Relaxed structures from a DFT study of interstitial Si in BN (F-43m); neutral

They can include metastable forms, forms that only their symmetry keeps from distorting, and reference structures, such as a clean host or a free molecule. Many lattices were held, and may come from another functional.

A supercell with the defect (32 B, 32 N and 1 Si atoms), relaxed in r2SCAN:
65
Lattice="0 7.2267 0 -7.2267 0 0 0 0 7.2267" pbc="T T T"
B -3.607 3.608 0
B -5.401 5.414 0.021
B -1.839 5.432 0.019
B -3.578 7.205 0
B -0.033 3.78 0.053
B -0.034 7.144 0.054
N -2.709 0.901 0.914
N -4.524 2.717 0.898
N -0.887 2.708 0.887
N -2.719 4.506 0.907
N -4.51 6.327 0.912
N -6.4 0.818 1.032
N -6.323 4.555 0.959
N -0.928 6.282 0.954
B -3.623 1.803 1.799
B -5.421 3.608 1.814
B -1.815 3.608 1.798
B -3.614 5.413 1.808
B -0.004 5.426 1.826
B -5.422 7.205 1.843
B -1.813 7.224 1.826
B -0.022 1.795 1.853
N -4.507 0.901 2.712
N -0.913 0.911 2.742
N -6.335 2.705 2.73
N -2.715 2.706 2.706
N -4.514 4.506 2.702
N -0.912 4.532 2.684
N -6.32 6.294 2.697
N -2.712 6.322 2.709
B -5.426 1.77 3.622
B -1.801 1.819 3.62
B -3.623 3.608 3.606
B -7.226 3.694 3.558
B -5.402 5.432 3.582
B -1.817 5.418 3.604
B -7.219 7.175 3.586
B -3.595 7.224 3.609
N -6.241 0.7 4.425
N -2.679 0.911 4.508
N -4.534 2.708 4.534
N -0.969 2.899 4.452
N -2.737 4.532 4.509
N -6.307 4.584 4.462
N -4.467 6.282 4.493
N -0.915 6.303 4.506
B -3.569 1.795 5.399
B -0.015 2.502 5.407
B -1.864 3.694 5.422
B -5.369 3.78 5.388
B -3.595 5.426 5.417
B -0.004 5.432 5.417
B -5.367 7.144 5.387
B -1.835 7.175 5.429
B -6.948 1.113 5.7
N -4.389 0.818 6.248
N -2.692 2.705 6.313
N -6.342 3.181 6.306
N -4.462 4.555 6.325
N -0.959 4.584 6.341
N -6.304 6.248 6.343
N -2.724 6.294 6.327
N -0.996 0.7 6.407
Si -5.644 1.718 7.003
B -1.799 1.77 7.222

A supercell with the defect (108 B, 108 N and 1 Si atoms), relaxed in r2SCAN:
217
Lattice="0 10.84 0 -10.84 0 0 0 0 10.84" pbc="T T T"
B -3.612 3.615 0.002
B -0.036 3.805 0.048
B -5.416 5.422 0.003
B -9.019 5.463 0.014
B -1.843 5.471 0.013
B -7.211 7.229 0.005
B -3.63 7.231 0.006
B -0.005 7.233 0.014
B -9.022 8.997 0.012
B -5.41 9.024 0.002
B -1.828 9.004 0.018
B -3.619 10.829 0.003
B -0.037 10.735 0.057
N -6.319 0.901 0.902
N -2.716 0.896 0.912
N -8.141 2.733 0.893
N -4.514 2.709 0.902
N -0.887 2.716 0.883
N -6.32 4.52 0.903
N -2.718 4.525 0.907
N -8.119 6.336 0.915
N -4.522 6.322 0.909
N -0.917 6.344 0.923
N -9.933 8.114 0.925
N -6.317 8.129 0.91
N -2.729 8.12 0.917
N -8.124 9.927 0.909
N -4.519 9.934 0.911
N -10.016 0.806 1.031
N -9.941 4.593 0.955
N -0.927 9.862 0.958
B -5.419 0.001 1.811
B -7.239 1.808 1.794
B -3.614 1.803 1.808
B -0.024 1.794 1.847
B -9.039 3.628 1.813
B -5.422 3.612 1.805
B -1.81 3.616 1.804
B -7.223 5.421 1.81
B -3.621 5.42 1.812
B -0.004 5.457 1.841
B -9.028 7.229 1.822
B -5.421 7.225 1.811
B -1.819 7.231 1.823
B -7.222 9.031 1.812
B -3.621 9.032 1.815
B -0.008 9.002 1.84
B -1.818 10.821 1.824
B -9.038 10.809 1.851
N -8.131 0.901 2.715
N -4.517 0.905 2.714
N -0.927 0.901 2.734
N -9.943 2.712 2.716
N -6.328 2.708 2.705
N -2.711 2.711 2.709
N -8.13 4.52 2.714
N -4.521 4.515 2.71
N -0.908 4.521 2.715
N -9.937 6.336 2.731
N -6.322 6.321 2.712
N -2.719 6.322 2.716
N -8.124 8.129 2.717
N -4.521 8.129 2.715
N -0.912 8.119 2.733
N -9.938 9.91 2.741
N -6.321 9.938 2.713
N -2.721 9.933 2.723
B -7.222 0.001 3.614
B -3.617 0.001 3.62
B -9.035 1.806 3.617
B -5.422 1.807 3.611
B -1.817 1.806 3.624
B -7.228 3.612 3.611
B -3.618 3.614 3.61
B -0.003 3.617 3.617
B -9.03 5.422 3.617
B -5.422 5.418 3.612
B -1.815 5.422 3.612
B -7.222 7.225 3.612
B -3.619 7.228 3.615
B -0.002 7.229 3.621
B -9.031 9.024 3.623
B -5.419 9.034 3.614
B -1.813 9.034 3.623
B -0.005 10.834 3.628
N -9.939 0.903 4.523
N -6.32 0.905 4.516
N -2.714 0.907 4.526
N -8.132 2.709 4.519
N -4.519 2.712 4.514
N -0.907 2.714 4.522
N -9.937 4.52 4.516
N -6.323 4.515 4.512
N -2.718 4.519 4.512
N -8.124 6.322 4.512
N -4.52 6.323 4.514
N -0.91 6.331 4.507
N -9.935 8.123 4.511
N -6.319 8.129 4.513
N -2.716 8.132 4.518
N -8.123 9.934 4.515
N -4.516 9.939 4.517
N -0.909 9.937 4.524
B -5.414 0.001 5.416
B -1.808 0.005 5.43
B -7.225 1.803 5.419
B -3.613 1.812 5.42
B -0.002 1.81 5.43
B -9.031 3.615 5.422
B -5.423 3.614 5.415
B -1.812 3.626 5.41
B -7.221 5.42 5.412
B -3.62 5.423 5.414
B -0.002 5.447 5.394
B -9.027 7.231 5.404
B -5.418 7.228 5.415
B -1.813 7.231 5.413
B -10.838 9.018 5.405
B -7.218 9.032 5.412
B -3.614 9.037 5.419
B -9.031 10.829 5.414
N -8.121 0.896 6.318
N -4.508 0.907 6.32
N -0.894 0.909 6.341
N -9.948 2.718 6.336
N -6.325 2.711 6.323
N -2.711 2.721 6.322
N -8.126 4.525 6.316
N -4.522 4.519 6.316
N -0.911 4.568 6.282
N -9.932 6.348 6.296
N -6.318 6.322 6.314
N -2.721 6.334 6.313
N -8.116 8.12 6.304
N -4.515 8.132 6.317
N -0.909 8.126 6.312
N -9.933 9.893 6.287
N -6.311 9.933 6.313
N -2.709 9.938 6.325
B -3.603 0.005 7.225
B -9.04 1.771 7.232
B -5.409 1.806 7.217
B -1.798 1.828 7.235
B -7.229 3.616 7.223
B -3.624 3.626 7.221
B 0 3.721 7.161
B -5.421 5.422 7.219
B -9.021 5.471 7.19
B -1.822 5.452 7.211
B -7.211 7.231 7.214
B -3.621 7.231 7.22
B 0 7.237 7.21
B -9.015 9.004 7.206
B -5.41 9.034 7.22
B -1.811 9.021 7.222
B -10.828 10.773 7.192
B -7.209 10.821 7.216
N -9.849 0.688 8.036
N -6.3 0.901 8.107
N -2.692 0.909 8.139
N -8.15 2.716 8.147
N -4.512 2.714 8.126
N -0.974 2.925 8.06
N -6.319 4.521 8.125
N -9.925 4.619 8.07
N -2.751 4.568 8.122
N -8.111 6.344 8.116
N -4.526 6.331 8.124
N -0.916 6.349 8.117
N -9.93 8.117 8.118
N -6.3 8.119 8.122
N -2.722 8.126 8.125
N -8.076 9.862 8.106
N -4.509 9.937 8.125
N -0.91 9.898 8.124
B -7.186 1.794 9.01
B -3.604 1.81 9.031
B -0.02 2.513 9.013
B -5.416 3.617 9.03
B -1.873 3.721 9.033
B -8.985 3.805 8.997
B -3.639 5.447 9.031
B -7.192 5.457 9.029
B -0.012 5.482 9.021
B -9.02 7.233 9.028
B -5.412 7.229 9.031
B -1.823 7.237 9.033
B -10.837 8.998 9.036
B -7.193 9.002 9.025
B -3.628 9.018 9.035
B -8.976 10.735 8.996
B -5.406 10.834 9.028
B -1.841 10.773 9.045
B -10.569 1.117 9.305
N -8.002 0.806 9.857
N -4.51 0.903 9.935
N -6.317 2.712 9.931
N -2.697 2.718 9.926
N -9.959 3.198 9.915
N -4.517 4.52 9.937
N -8.078 4.593 9.932
N -0.963 4.619 9.949
N -9.934 6.343 9.939
N -6.303 6.336 9.937
N -2.738 6.348 9.941
N -8.109 8.114 9.94
N -4.522 8.123 9.939
N -0.915 8.117 9.944
N -6.293 9.91 9.936
N -2.747 9.893 9.941
N -0.997 0.688 10.025
N -9.919 9.846 9.954
Si -9.261 1.718 10.612
B -5.416 1.806 10.838
B -1.801 1.771 10.833
B -7.221 3.628 10.834
B -7.182 10.809 10.835

A supercell with the defect (32 B, 32 N and 1 Si atoms), relaxed in HSE06 with r2SCAN's correction to the forces for the k-mesh:
65
Lattice="0 7.1949 0 -7.1949 0 0 0 0 7.1949" pbc="T T T"
B -5.375 5.397 0.017
B -1.831 5.416 0.016
B -0.035 3.772 0.051
B -0.033 7.117 0.052
N -2.697 0.903 0.908
N -4.504 2.711 0.892
N -0.884 2.702 0.881
N -2.708 4.492 0.901
N -4.49 6.306 0.906
N -0.926 6.259 0.948
N -6.374 0.818 1.027
N -6.295 4.541 0.954
B -1.803 0.006 1.814
B -3.605 1.803 1.786
B -0.021 1.795 1.84
B -5.396 3.599 1.803
B -1.806 3.6 1.786
B -3.596 5.397 1.796
B -0.003 5.409 1.814
B -5.395 7.181 1.831
N -4.488 0.903 2.698
N -0.91 0.912 2.728
N -6.308 2.699 2.716
N -2.705 2.7 2.691
N -4.495 4.492 2.688
N -0.91 4.518 2.669
N -6.293 6.272 2.683
N -2.701 6.3 2.695
B -7.192 3.686 3.537
B -3.578 0.006 3.589
B -5.402 1.77 3.604
B -1.792 1.821 3.6
B -3.606 3.6 3.586
B -5.376 5.416 3.562
B -1.809 5.401 3.584
B -7.187 7.15 3.566
N -6.213 0.703 4.405
N -0.971 2.894 4.426
N -6.28 4.57 4.44
N -2.668 0.912 4.486
N -4.515 2.702 4.512
N -2.727 4.518 4.486
N -4.448 6.259 4.47
N -0.912 6.281 4.484
B -3.552 1.795 5.371
B -0.015 2.507 5.376
B -1.855 3.686 5.395
B -5.341 3.771 5.357
B -3.578 5.41 5.389
B -0.003 5.416 5.389
B -5.34 7.117 5.36
B -1.826 7.151 5.4
B -6.919 1.117 5.666
N -4.368 0.818 6.217
N -2.68 2.699 6.283
N -6.314 3.177 6.277
N -4.443 4.541 6.295
N -0.956 4.57 6.31
N -6.277 6.23 6.313
N -2.712 6.272 6.297
N -0.99 0.703 6.377
Si -5.619 1.719 6.969
B -1.788 1.77 7.185
B -3.59 3.599 7.191
B -3.561 7.181 7.192

A supercell with the defect (32 B, 32 N and 1 Si atoms), relaxed in PBEsol with r2SCAN's correction to the forces for the k-mesh:
65
Lattice="0 7.2134 0 -7.2134 0 0 0 0 7.2134" pbc="T T T"
B -5.39 5.409 0.018
B -1.836 5.43 0.017
B -0.037 3.781 0.053
B -0.031 7.138 0.051
N -2.706 0.906 0.911
N -4.514 2.72 0.898
N -0.887 2.708 0.884
N -2.715 4.504 0.904
N -4.503 6.322 0.91
N -6.393 0.819 1.034
N -6.312 4.553 0.958
N -0.929 6.275 0.951
B -1.809 0.007 1.819
B -3.615 1.807 1.793
B -0.022 1.8 1.846
B -5.411 3.609 1.809
B -1.811 3.609 1.792
B -3.606 5.411 1.802
B -0.004 5.424 1.82
B -5.409 7.199 1.838
N -4.501 0.906 2.707
N -0.914 0.914 2.736
N -6.325 2.706 2.723
N -2.712 2.707 2.7
N -4.508 4.504 2.697
N -0.914 4.529 2.677
N -6.311 6.288 2.692
N -2.709 6.316 2.703
B -7.211 3.695 3.548
B -3.589 0.007 3.599
B -5.417 1.776 3.613
B -1.798 1.824 3.61
B -3.616 3.609 3.597
B -5.391 5.43 3.572
B -1.815 5.415 3.593
B -7.209 7.169 3.574
N -6.231 0.707 4.414
N -0.974 2.897 4.438
N -2.677 0.914 4.498
N -4.528 2.708 4.525
N -2.735 4.529 4.498
N -6.298 4.581 4.452
N -4.461 6.275 4.483
N -0.916 6.298 4.496
B -3.562 1.8 5.386
B -0.015 2.51 5.393
B -1.86 3.695 5.411
B -5.354 3.781 5.371
B -3.588 5.424 5.404
B -0.004 5.428 5.404
B -5.357 7.138 5.377
B -1.834 7.169 5.413
B -6.938 1.112 5.684
N -4.378 0.819 6.233
N -2.689 2.706 6.3
N -6.331 3.188 6.294
N -4.454 4.553 6.313
N -0.96 4.581 6.327
N -6.295 6.244 6.331
N -2.72 6.288 6.315
N -0.998 0.707 6.394
Si -5.631 1.727 6.992
B -1.795 1.776 7.204
B -3.599 3.609 7.21
B -3.57 7.199 7.212
